Relaxed structures: Sc

In pure Sc, a fraction x of the Sc atoms was replaced by La. Every composition used one cell of 8 atoms, and the atoms and the lattice relaxed.

LaSc7 (P-6m2), relaxed in PBEsol:
{"group": "P-6m2", "cell": {"a": 6.635, "c": 5.215}, "sites": [["La", "1b", 0, 0, 0.5], ["Sc", "1e", "2/3", "1/3", 0], ["Sc", "3j", 0.17, 0.3401, 0], ["Sc", "3k", 0.0032, 0.5016, 0.5]]}

LaSc (Pmma), relaxed in r2SCAN:
{"group": "Pmma", "cell": {"a": 5.605, "b": 3.943, "c": 5.608}, "sites": [["La", "2f", 0.25, 0.5, 0.2444], ["Sc", "2e", 0.25, 0, 0.7429]]}

LaSc (Pmma), relaxed in PBEsol:
{"group": "Pmma", "cell": {"a": 5.534, "b": 3.774, "c": 5.54}, "sites": [["La", "2e", 0.25, 0, 0.2394], ["Sc", "2f", 0.25, 0.5, 0.7367]]}

La7Sc (P-6m2), relaxed in PBEsol:
{"group": "P-6m2", "cell": {"a": 7.19, "c": 5.884}, "sites": [["La", "1c", "1/3", "2/3", 0], ["La", "3j", 0.3273, 0.1636, 0], ["La", "3k", 0.0031, 0.5016, 0.5], ["Sc", "1b", 0, 0, 0.5]]}
